Tetragonal CoNi6Cu from first principles

The starting structure is that of PtNi3 (Pm-3m), with Pt replaced by equal parts of Co and Cu in one ordered arrangement.

The geometry is from PBEsol (Quantum ESPRESSO, 45 Ry cutoff) under symmetry constraints. Single-point runs followed with r2SCAN (VASP) and optB88-vdW (VASP). Values from the machine-learned potential MACE-MPA-0 follow a separate relaxation.

Computing times, on virtual CPUs of a shared server
Method | k-points | One run
PBEsol (Quantum ESPRESSO) | 11×11×5 | 4.1 min on 8 CPUs
optB88-vdW (VASP) | 11×11×5 | not given
r2SCAN (VASP) | 11×11×5 | not given
MACE-MPA-0 | n/a | under 1 s on 1 CPU
One run is the wall time to compute the 8-atom cell from scratch, at fixed geometry with those k-points, plus any analysis of its bands, orbitals and charges, which differs between methods.

The density of states is a broadened average over interpolated bands, and can be 20% or more from the value at the Fermi level itself. The spins were started parallel, and another order may lie lower. The k-mesh alone can make changes of about 3% in the density of states, so its trend here is hardly resolved.

Formation energy (eV/atom): PBEsol gives 0.009, MACE-MPA-0 gives 0.011
Spin moment per atom (μB): PBEsol gives 0.67, r2SCAN gives 0.72, optB88-vdW gives 0.61
Volume per atom (Å³): PBEsol gives 10.48, MACE-MPA-0 gives 11.07
Bulk modulus (GPa): MACE-MPA-0 gives 197
Density of states at E_F (states/eV per atom): PBEsol gives 1.17, r2SCAN gives 0.89, optB88-vdW gives 1.17

It has no band gap in PBEsol, and the states at the Fermi level are mainly Ni d.

At 0 K, MACE-MPA-0 finds no imaginary vibration in a supercell of 32 atoms.

{"space_group": "P4/mmm (No. 123)", "abc_angstrom": [3.474, 3.474, 6.948], "angles": [90, 90, 90], "sites": [["Co", "1b", 0, 0, 0.5], ["Ni", "4i", 0, 0.5, 0.2541], ["Ni", "1c", 0.5, 0.5, 0], ["Ni", "1d", 0.5, 0.5, 0.5], ["Cu", "1a", 0, 0, 0]]}